Relaxed structures: Au2CdSiS3Te

In Au2CdSiS3Te, every Cd atom was replaced by Mn, Zn or Hg. Each began in the structure of Au2CdSiS3Te, and the atoms and the lattice relaxed within its symmetry.

Au2CdSiS3Te (Cm), relaxed in PBEsol (GPAW):
{"group": "Cm", "cell": {"a": 8.275, "b": 8.114, "c": 6.796, "beta": 127.0}, "sites": [["Au", "4b", 0.0451, 0.1958, 0.9893], ["Cd", "2a", 0.4008, 0, 0.4243], ["S", "2a", 0.3204, 0.5, 0.6643], ["S", "4b", 0.3899, 0.2868, 0.2473], ["Si", "2a", 0.4582, 0.5, 0.4782], ["Te", "2a", 0.3389, 0, 0.78]]}

Au2ZnSiS3Te (Cm), held on the lattice of Au2CdSiS3Te, relaxed in PBEsol (GPAW):
{"group": "Cm", "cell": {"a": 8.275, "b": 8.118, "c": 6.794, "beta": 127.03}, "sites": [["Au", "4b", 0.0548, 0.1969, 0.9927], ["S", "2a", 0.3249, 0.5, 0.6732], ["S", "4b", 0.402, 0.2778, 0.2721], ["Si", "2a", 0.4652, 0.5, 0.4913], ["Te", "2a", 0.3496, 0, 0.759], ["Zn", "2a", 0.3351, 0, 0.3671]]}
